Relaxed structures: Sc4CdZnO8

One point defect at a time was put into Sc4CdZnO8: O vacancy (next to 3 Sc and 1 Zn); O interstitial. The perfect cell has 28 atoms. Its lattice was held, and the atoms relaxed.

Sc4CdZnO8 (F-43m), relaxed in HSE06 (our DFT code):
{"group": "F-43m", "cell": {"a": 8.869}, "sites": [["Cd", "4d", 0.25, 0.25, 0.75], ["O", "16e", 0.1093, 0.1093, 0.8907], ["O", "16e", 0.1344, 0.1344, 0.3656], ["Sc", "16e", 0.1248, 0.1248, 0.1248], ["Zn", "4b", 0, 0, 0.5]]}

Sc4CdZnO8 (F-43m), relaxed in vdW-DF2 (VASP):
{"group": "F-43m", "cell": {"a": 9.082}, "sites": [["Cd", "4c", 0.25, 0.25, 0.25], ["O", "16e", 0.1088, 0.1088, 0.1088], ["O", "16e", 0.1349, 0.1349, 0.6349], ["Sc", "16e", 0.1248, 0.1248, 0.8752], ["Zn", "4b", 0, 0, 0.5]]}

A neutral O vacancy (next to 3 Sc and 1 Zn) in Sc4CdZnO8 (F-43m), 28-atom cell, relaxed in HSE06 (our DFT code):
27
Lattice="-4.4343 -4.4343 0 -4.4343 4.4343 0 0 0 -8.8687" pbc="T T T"
Zn -4.399 -0.035 -8.86
O -7.881 0.938 -7.892
O -5.373 3.446 -7.892
Sc -1.078 1.078 -7.849
O -5.571 -1.247 -7.656
O -3.187 1.136 -7.656
Sc -3.294 3.294 -7.748
Cd -2.258 -2.176 -6.661
O -3.115 3.115 -5.689
Sc -5.546 -1.037 -5.526
Sc -3.397 1.111 -5.526
O -3.475 -0.96 -5.386
O -5.424 0.99 -5.416
Zn -0.329 0.329 -4.539
O -5.409 -0.951 -3.465
O -3.484 0.975 -3.465
Sc -3.327 -1.108 -3.296
Sc -5.563 1.128 -3.309
O -3.229 -3.211 -3.195
O -1.224 -1.205 -3.195
Cd -2.215 2.215 -2.253
O -3.225 -1.209 -1.156
O -5.599 1.165 -1.171
Sc -7.728 1.079 -1.115
Sc -5.513 3.294 -1.115
O -0.957 0.957 -0.979
O -3.437 3.437 -0.96

A neutral O vacancy (next to 3 Sc and 1 Zn) in Sc4CdZnO8 (F-43m), 28-atom cell, relaxed in PBEsol (our DFT code):
27
Lattice="-4.4151 -4.4151 0 -4.4151 4.4151 0 0 0 -8.8303" pbc="T T T"
Zn -4.378 -0.037 -8.818
O -7.845 0.934 -7.855
O -5.349 3.43 -7.855
Sc -1.074 1.074 -7.815
Sc -3.278 3.278 -7.712
O -5.542 -1.237 -7.625
O -3.178 1.127 -7.625
Cd -2.251 -2.165 -6.635
O -3.109 3.109 -5.659
Sc -5.524 -1.032 -5.502
Sc -3.383 1.109 -5.502
O -3.457 -0.958 -5.363
O -5.403 0.988 -5.395
Zn -0.347 0.347 -4.531
O -5.387 -0.949 -3.448
O -3.467 0.972 -3.448
Sc -3.31 -1.105 -3.279
Sc -5.54 1.125 -3.294
O -3.219 -3.201 -3.186
O -1.214 -1.196 -3.186
Cd -2.201 2.201 -2.244
O -5.567 1.152 -1.161
O -3.212 -1.203 -1.146
Sc -7.69 1.071 -1.112
Sc -5.487 3.275 -1.112
O -0.952 0.952 -0.975
O -3.418 3.418 -0.957

A neutral O vacancy (next to 3 Sc and 1 Zn) in Sc4CdZnO8 (F-43m), 28-atom cell, relaxed in r2SCAN (our DFT code):
27
Lattice="-4.4333 -4.4333 0 -4.4333 4.4333 0 0 0 -8.8666" pbc="T T T"
Zn -4.398 -0.035 -8.856
O -7.876 0.937 -7.89
O -5.37 3.442 -7.89
Sc -1.077 1.077 -7.844
O -5.564 -1.243 -7.657
O -3.191 1.13 -7.657
Sc -3.292 3.292 -7.746
Cd -2.258 -2.175 -6.661
O -3.124 3.124 -5.68
Sc -5.546 -1.038 -5.524
Sc -3.396 1.112 -5.524
O -3.472 -0.961 -5.385
O -5.424 0.991 -5.417
Zn -0.337 0.337 -4.547
O -5.409 -0.951 -3.461
O -3.483 0.976 -3.461
Sc -3.326 -1.108 -3.294
Sc -5.562 1.129 -3.309
O -3.235 -3.216 -3.201
O -1.217 -1.198 -3.201
Cd -2.211 2.211 -2.251
O -3.228 -1.206 -1.151
O -5.592 1.158 -1.166
Sc -7.725 1.077 -1.116
Sc -5.51 3.291 -1.116
O -0.957 0.957 -0.978
O -3.434 3.434 -0.961

A neutral O vacancy (next to 3 Sc and 1 Zn) in Sc4CdZnO8 (F-43m), 28-atom cell, relaxed in vdW-DF2 (VASP):
27
Lattice="-4.5412 -4.5412 0 -4.5412 4.5412 0 0 0 -9.0825" pbc="T T T"
Zn -4.498 -0.044 -9.071
O -8.08 0.95 -8.075
Sc -1.112 1.112 -8.072
O -5.491 3.539 -8.075
Sc -3.373 3.373 -7.931
O -5.702 -1.291 -7.827
O -3.25 1.161 -7.827
Cd -2.318 -2.223 -6.835
O -3.157 3.157 -5.838
Sc -5.682 -1.039 -5.658
Sc -3.503 1.14 -5.658
O -3.56 -0.981 -5.51
O -5.558 1.016 -5.541
Zn -0.415 0.415 -4.78
O -5.531 -0.979 -3.556
O -3.562 0.989 -3.556
Sc -3.395 -1.146 -3.365
Sc -5.696 1.155 -3.367
O -3.272 -3.27 -3.234
O -1.271 -1.269 -3.234
Cd -2.278 2.278 -2.312
O -3.297 -1.244 -1.17
O -5.729 1.188 -1.181
Sc -7.906 1.101 -1.145
Sc -5.642 3.365 -1.145
O -0.975 0.975 -1.006
O -3.521 3.521 -0.967

A neutral O interstitial in Sc4CdZnO8 (F-43m), 28-atom cell, relaxed in HSE06 (our DFT code):
29
Lattice="-4.4343 -4.4343 0 -4.4343 4.4343 0 0 0 -8.8687" pbc="T T T"
O -2.96 1.18 -8.32
O -0.971 -0.915 -7.826
O -7.802 0.927 -7.813
Sc -5.369 -3.31 -7.651
Sc -3.336 3.239 -7.713
O -5.619 -1.215 -7.598
O -3.966 1.227 -7.272
Cd -6.585 2.231 -6.562
O -5.63 -3.22 -5.559
O -7.638 -1.165 -5.523
Sc -5.52 -1.033 -5.484
O -3.435 -0.945 -5.314
Sc -3.279 1.155 -5.284
O -5.399 1.007 -5.236
Zn -4.423 4.418 -4.34
O -5.409 -0.991 -3.385
Sc -3.343 -1.16 -3.255
O -3.467 0.943 -3.292
O -1.199 -1.188 -3.157
Sc -5.548 1.093 -3.212
O -7.673 1.168 -3.172
Cd -6.643 -2.224 -2.083
O -3.257 -1.237 -1.14
O -5.633 1.198 -1.117
Sc -1.13 -1.057 -1.026
Sc -7.73 1.08 -1.035
O -5.33 -3.44 -0.899
O -3.487 3.48 -0.917
Zn -4.574 -0.137 -0.086

A neutral O interstitial in Sc4CdZnO8 (F-43m), 28-atom cell, relaxed in PBEsol (our DFT code):
29
Lattice="-4.4151 -4.4151 0 -4.4151 4.4151 0 0 0 -8.8303" pbc="T T T"
O -2.942 1.162 -8.298
O -0.972 -0.916 -7.788
O -7.76 0.912 -7.782
Sc -3.324 3.202 -7.682
Sc -5.338 -3.299 -7.602
O -5.592 -1.208 -7.572
O -3.968 1.206 -7.228
Cd -6.566 2.219 -6.536
O -5.587 -3.2 -5.521
O -7.602 -1.148 -5.5
Sc -5.49 -1.01 -5.475
O -3.412 -0.934 -5.295
Sc -3.245 1.161 -5.25
O -5.364 1.02 -5.217
Zn -4.405 4.396 -4.321
O -5.39 -0.982 -3.379
O -3.45 0.938 -3.267
Sc -3.331 -1.162 -3.244
Sc -5.52 1.094 -3.194
O -7.643 1.156 -3.162
O -1.193 -1.176 -3.147
Cd -6.608 -2.204 -2.076
O -3.255 -1.233 -1.134
O -5.607 1.195 -1.105
Sc -1.139 -1.049 -1.019
Sc -7.698 1.069 -1.03
O -5.316 -3.419 -0.887
O -3.484 3.457 -0.92
Zn -4.564 -0.144 -0.096

A neutral O interstitial in Sc4CdZnO8 (F-43m), 28-atom cell, relaxed in r2SCAN (our DFT code):
29
Lattice="-4.4333 -4.4333 0 -4.4333 4.4333 0 0 0 -8.8666" pbc="T T T"
O -2.953 1.176 -8.336
O -0.974 -0.914 -7.822
O -7.794 0.923 -7.81
Sc -3.337 3.228 -7.713
Sc -5.362 -3.309 -7.641
O -5.616 -1.211 -7.6
O -3.987 1.213 -7.271
Cd -6.583 2.23 -6.562
O -5.619 -3.223 -5.548
O -7.641 -1.16 -5.521
Sc -5.519 -1.027 -5.487
O -3.432 -0.945 -5.316
Sc -3.271 1.155 -5.281
O -5.395 1.012 -5.236
Zn -4.423 4.415 -4.338
O -5.411 -0.99 -3.386
Sc -3.344 -1.164 -3.255
O -3.464 0.943 -3.288
O -1.195 -1.182 -3.162
Sc -5.544 1.095 -3.208
O -7.675 1.161 -3.176
Cd -6.64 -2.22 -2.08
O -3.264 -1.232 -1.136
O -5.626 1.198 -1.11
Sc -1.136 -1.052 -1.025
Sc -7.726 1.079 -1.033
O -5.33 -3.434 -0.896
O -3.491 3.478 -0.921
Zn -4.574 -0.136 -0.082

A neutral O interstitial in Sc4CdZnO8 (F-43m), 28-atom cell, relaxed in vdW-DF2 (VASP):
29
Lattice="-4.5412 -4.5412 0 -4.5412 4.5412 0 0 0 -9.0825" pbc="T T T"
O -3.007 1.21 -8.544
O -0.989 -0.934 -8.021
O -7.997 0.945 -8.008
Sc -3.415 3.313 -7.899
Sc -5.498 -3.393 -7.828
O -5.756 -1.248 -7.775
O -4.082 1.263 -7.42
Cd -6.752 2.291 -6.723
O -5.774 -3.295 -5.701
O -7.812 -1.195 -5.658
Sc -5.652 -1.053 -5.621
O -3.523 -0.962 -5.433
O -5.529 1.028 -5.359
Sc -3.348 1.183 -5.407
Zn -4.523 4.518 -4.441
O -5.534 -1.008 -3.474
O -3.558 0.963 -3.376
Sc -3.424 -1.189 -3.331
Sc -5.683 1.121 -3.289
O -1.232 -1.222 -3.227
O -7.855 1.203 -3.243
Cd -6.801 -2.274 -2.137
O -3.331 -1.272 -1.17
Sc -1.157 -1.085 -1.051
Sc -7.917 1.106 -1.059
O -5.775 1.226 -1.149
O -5.456 -3.53 -0.921
O -3.578 3.569 -0.936
Zn -4.684 -0.143 -0.089
